Trigonal V6AsN2 from first principles

V6AsN2 was built from V6PN2 (P312; itself made from V2N by substitution) by replacing P by As.

How was it computed?
We optimised the atoms and lattice with plane-wave LDA in GPAW, keeping the symmetry. We then ran r2SCAN (VASP) on the result. For comparison we relaxed it with the machine-learned potential PET-OMAD-S and PW91 (VASP).

Computing times, on virtual CPUs of a shared server
Method | k-points | One run
LDA (GPAW) | 8×8×8 | 2.2 min on 8 CPUs
PW91 (VASP) | 8×8×8 | not given
r2SCAN (VASP) | 8×8×8 | not given
PET-OMAD-S | n/a | under 1 s on 1 CPU
One run is the wall time to compute the 9-atom cell from scratch, at fixed geometry with those k-points, plus any analysis of its bands, orbitals and charges, which differs between methods.

A machine-learned potential finds that this structure, once disturbed, distorts and gains at least 64 meV per atom. The density of states is a broadened average over interpolated bands, and can be 20% or more from the value at the Fermi level itself.

Where are the atoms?
data_V6AsN2
_symmetry_space_group_name_H-M 'P312'
_symmetry_Int_Tables_number 149
_cell_length_a 5.219
_cell_length_b 5.219
_cell_length_c 4.484
_cell_angle_alpha 90
_cell_angle_beta 90
_cell_angle_gamma 120
loop_
_atom_site_label
_atom_site_fract_x
_atom_site_fract_y
_atom_site_fract_z
N1 0 0 0
N2 0.6667 0.3333 0.5
As1 0.3333 0.6667 0.5
V1 0.3439 0.0533 0.2373

What is known of its stability?
At 0 K, PET-OMAD-S finds it unstable, with imaginary vibration at the zone centre (down to 70i cm⁻¹).

What does the calculation predict?
Method | Formation energy (eV/atom) | Volume per atom (Å³) | Density of states at E_F (states/eV per atom)
LDA | −0.683 | 11.76 | 0.76
PET-OMAD-S | −0.625 | 12.02 | n/a
r2SCAN | n/a | n/a | 0.66
PW91 | −0.521 | 12.51 | 0.80

It has no band gap in LDA, and the states at the Fermi level are mainly V d.